Relaxed structures: ScPb2SbO6

In ScPb2SbO6, every Sb atom was replaced by As or Bi. Each began in the structure of ScPb2SbO6, and the atoms and the lattice relaxed within its symmetry.

ScPb2BiO6 (Imm2), held on the lattice of ScPb2SbO6, relaxed in PBE (GPAW):
{"group": "Imm2", "cell": {"a": 5.778, "b": 8.187, "c": 5.889}, "sites": [["Bi", "2b", 0, 0.5, 0.0104], ["O", "4c", 0.2294, 0, 0.7338], ["O", "4c", 0.2361, 0.5, 0.7382], ["O", "4d", 0, 0.2482, 0.9731], ["Pb", "4d", 0, 0.2461, 0.5639], ["Sc", "2a", 0, 0, 0.0212]]}
